Relaxed structures: AlBP2

In AlBP2, every B atom was replaced by Ga or In. Each began in the structure of AlBP2, and the atoms and the lattice relaxed within its symmetry.

AlBP2 (Pmn21), relaxed in LAK (VASP):
{"group": "Pmn2_1", "cell": {"a": 3.497, "b": 6.329, "c": 5.776}, "sites": [["Al", "2a", 0, 0.4177, 0.4999], ["B", "2a", 0, 0.0673, 0.0032], ["P", "2a", 0, 0.0648, 0.6433], ["P", "2a", 0, 0.367, 0.1037]]}

AlGaP2 (Pmn21), relaxed in LAK (VASP):
{"group": "Pmn2_1", "cell": {"a": 3.885, "b": 6.73, "c": 6.397}, "sites": [["Al", "2a", 0, 0.4178, 0.5004], ["Ga", "2a", 0, 0.0834, 0.9985], ["P", "2a", 0, 0.0852, 0.6239], ["P", "2a", 0, 0.4178, 0.1273]]}

AlInP2 (Pmn21), relaxed in LAK (VASP):
{"group": "Pmn2_1", "cell": {"a": 4.036, "b": 7.037, "c": 6.628}, "sites": [["Al", "2a", 0, 0.4219, 0.5006], ["In", "2a", 0, 0.0892, 0.0001], ["P", "2a", 0, 0.1033, 0.6137], ["P", "2a", 0, 0.435, 0.1356]]}
